Computed properties of GaInF4 (C2/c)

GaInF4 was built from ScInF4 (C2/c) by replacing Sc by Lu, then replacing Lu by Ga.

How was it computed?
Structure relaxed by r2SCAN in a DFT program. Relaxed separately: the hybrid HSE06, PBEsol and the hybrid HSE03+SOC.

Computing times, on virtual CPUs of a shared Intel Xeon server
Method | k-points | One run
r2SCAN | 6×6×5 | 84 s on 1 CPU
PBEsol | 6×6×5 | 97 s on 1 CPU
HSE06 | 3×3×3 | 1.7 min on 1 CPU
HSE03+SOC | 3×3×3 | 3.4 min on 4 CPUs
One run is the wall time to compute the 12-atom cell from scratch, at fixed geometry with those k-points, plus any analysis of its bands, orbitals and charges, which differs between methods. Semilocal runs correct the energies, forces and stresses of HSE06 and HSE03+SOC for a coarse k-mesh, and a single run's time leaves them out.

HSE03 is the screened hybrid HSE with about the range that was first printed for it, which is shorter than HSE06's. The HSE06 k-mesh is coarse, which can put its gap about 0.05 eV off.

Where are the atoms?
{"space_group": "C2/c (No. 15)", "abc_angstrom": [13.326, 5.035, 5.351], "angles": [90, 107.96, 90], "sites": [["F", "8f", 0.3869, 0.3747, 0.0825], ["F", "8f", 0.2894, 0.0454, 0.32], ["Ga", "4c", 0.25, 0.25, 0], ["In", "4e", 0, 0.2676, 0.25]]}

In has 4 F at 2.48 to 2.76 Å; Ga has 6 F at 1.85 to 1.93 Å.

What does the calculation predict?
Property | r2SCAN | HSE06 | PBEsol | HSE03+SOC
Band gap (eV) | 2.31 | 3.26 | 1.84 | 3.03
Formation energy (eV/atom) | −2.561 | −2.440 | −2.317 | n/a
Volume per atom (Å³) | 14.23 | 14.94 | 14.24 | 14.95
Bulk modulus (GPa) | n/a | n/a | 38 | n/a
Harmonic-mean electron mass (m_e) | 0.529 | n/a | 0.525 | 0.531
Harmonic-mean hole mass (m_e) | 0.96 | n/a | 0.98 | n/a
Long-wavelength refractive index | n/a | n/a | 1.90 | n/a
Shear modulus (GPa) | n/a | n/a | 21 | n/a

In r2SCAN the gap is direct; the valence edge is mainly In s; the conduction edge is mainly In p and Ga s.

What is known of its stability?
At 0 K, r2SCAN finds no imaginary vibration at the zone centre.